Ti3MoN4 (Cmmm)

The starting structure is that of TiN (Fm-3m), with 1/4 of the Ti replaced by Mo in one ordered arrangement.

We optimised the atoms and lattice with plane-wave PBEsol in our DFT code, keeping the symmetry. For comparison we relaxed it with the machine-learned potential PET-OMat-S.

Computing times, on virtual CPUs of a shared Intel Xeon (Granite Rapids) server
Method | k-points | One run
PBEsol (our DFT code) | 8×8×13 | 75 s on 1 CPU
SCAN (VASP) | 8×8×13 | not given
PET-OMat-S | n/a | under 1 s on 1 CPU
One run is the wall time to compute the 8-atom cell from scratch, at fixed geometry with those k-points, plus any analysis of its bands, orbitals and charges, which differs between methods.

A machine-learned potential finds that this structure, once disturbed, distorts and gains at least 12 meV per atom. The density of states is a broadened average over interpolated bands, and can be 20% or more from the value at the Fermi level itself.

The crystal is orthorhombic, Cmmm (No. 65), with a = 5.978 Å, b = 8.447 Å, c = 2.982 Å. Its sites are N 4g (0.259, 0, 0), 4j (0, 0.255, 1/2); Ti 4e (1/4, 1/4, 0), 2c (0, 1/2, 1/2); Mo 2d (0, 0, 1/2).

Property | PBEsol | PET-OMat-S
Formation energy (eV/atom) | −1.543 | −1.394
Volume per atom (Å³) | 9.41 | 9.73
Bulk modulus (GPa) | n/a | 287
Density of states at E_F (states/eV per atom) | 0.42 | n/a
Highest phonon at Γ (cm⁻¹) | 618 | 577

It has no band gap in PBEsol, and the states at the Fermi level are mainly Ti d and Mo d.

At 0 K, PBEsol finds it unstable, with imaginary vibration at the zone centre (down to 94i cm⁻¹).